Relaxed structures: HfTi2S6

In HfTi2S6, every Ti atom was replaced by V, Zr, Sn or W. Each began in the structure of HfTi2S6, and the atoms and the lattice relaxed within its symmetry.

HfTi2S6 (P-31m), relaxed in optPBE-vdW (VASP):
{"group": "P-31m", "cell": {"a": 6.084, "c": 5.908}, "sites": [["Hf", "1a", 0, 0, 0], ["S", "6k", 0, 0.3443, 0.2421], ["Ti", "2c", "1/3", "2/3", 0]]}

HfTi2S6 (P-31m), relaxed in vdW-DF-C09 (SIESTA):
{"group": "P-31m", "cell": {"a": 5.985, "c": 5.634}, "sites": [["Hf", "1a", 0, 0, 0], ["S", "6k", 0, 0.3443, 0.2558], ["Ti", "2c", "1/3", "2/3", 0]]}

HfV2S6 (P-31m), spin-polarized, relaxed in rVV10 (our DFT code):
{"group": "P-31m", "cell": {"a": 5.938, "c": 5.754}, "sites": [["Hf", "1a", 0, 0, 0], ["S", "6k", 0, 0.3492, 0.2508], ["V", "2c", "1/3", "2/3", 0]]}

HfV2S6 (P-31m), spin-polarized, relaxed in HSE06+D3(BJ) (our DFT code):
{"group": "P-31m", "cell": {"a": 5.848, "c": 5.59}, "sites": [["Hf", "1a", 0, 0, 0], ["S", "6k", 0, 0.3508, 0.2522], ["V", "2c", "1/3", "2/3", 0]]}

HfZr2S6 (P-31m), relaxed in rVV10 (our DFT code):
{"group": "P-31m", "cell": {"a": 6.392, "c": 5.838}, "sites": [["Hf", "1a", 0, 0, 0], ["S", "6k", 0, 0.3309, 0.2497], ["Zr", "2c", "1/3", "2/3", 0]]}

HfZr2S6 (P-31m), relaxed in HSE06+D3(BJ) (our DFT code):
{"group": "P-31m", "cell": {"a": 6.26, "c": 5.656}, "sites": [["Hf", "1a", 0, 0, 0], ["S", "6k", 0, 0.3315, 0.2553], ["Zr", "2c", "1/3", "2/3", 0]]}

HfW2S6 (P-31m), unstable to distortion according to a learned potential, relaxed in rVV10 (our DFT code):
{"group": "P-31m", "cell": {"a": 5.87, "c": 5.927}, "sites": [["Hf", "1a", 0, 0, 0], ["S", "6k", 0, 0.3421, 0.2592], ["W", "2c", "1/3", "2/3", 0]]}

HfW2S6 (P-31m), unstable to distortion according to a learned potential, relaxed in optPBE-vdW (VASP):
{"group": "P-31m", "cell": {"a": 5.84, "c": 6.082}, "sites": [["Hf", "1a", 0, 0, 0], ["S", "6k", 0, 0.3421, 0.2523], ["W", "2c", "1/3", "2/3", 0]]}

HfW2S6 (P-31m), unstable to distortion according to a learned potential, relaxed in HSE06+D3(BJ) (our DFT code):
{"group": "P-31m", "cell": {"a": 5.679, "c": 5.681}, "sites": [["Hf", "1a", 0, 0, 0], ["S", "6k", 0, 0.3424, 0.2692], ["W", "2c", "1/3", "2/3", 0]]}

HfW2S6 (P-31m), unstable to distortion according to a learned potential, relaxed in vdW-DF-C09 (SIESTA):
{"group": "P-31m", "cell": {"a": 5.737, "c": 5.76}, "sites": [["Hf", "1a", 0, 0, 0], ["S", "6k", 0, 0.3414, 0.2686], ["W", "2c", "1/3", "2/3", 0]]}

HfSn2S6 (P-31m), held on the lattice of HfTi2S6, relaxed in r2SCAN+D3(BJ) (our DFT code):
{"group": "P-31m", "cell": {"a": 6.035, "c": 5.76}, "sites": [["Hf", "1a", 0, 0, 0], ["S", "6k", 0, 0.333, 0.263], ["Sn", "2c", "1/3", "2/3", 0]]}

HfSn2S6 (P-31m), held on the lattice of HfTi2S6, relaxed in rVV10 (our DFT code):
{"group": "P-31m", "cell": {"a": 6.102, "c": 5.764}, "sites": [["Hf", "1a", 0, 0, 0], ["S", "6k", 0, 0.3307, 0.2685], ["Sn", "2c", "1/3", "2/3", 0]]}

HfSn2S6 (P-31m), held on the lattice of HfTi2S6, relaxed in HSE06+D3(BJ) (our DFT code):
{"group": "P-31m", "cell": {"a": 5.959, "c": 5.571}, "sites": [["Hf", "1a", 0, 0, 0], ["S", "6k", 0, 0.3334, 0.2718], ["Sn", "2c", "1/3", "2/3", 0]]}
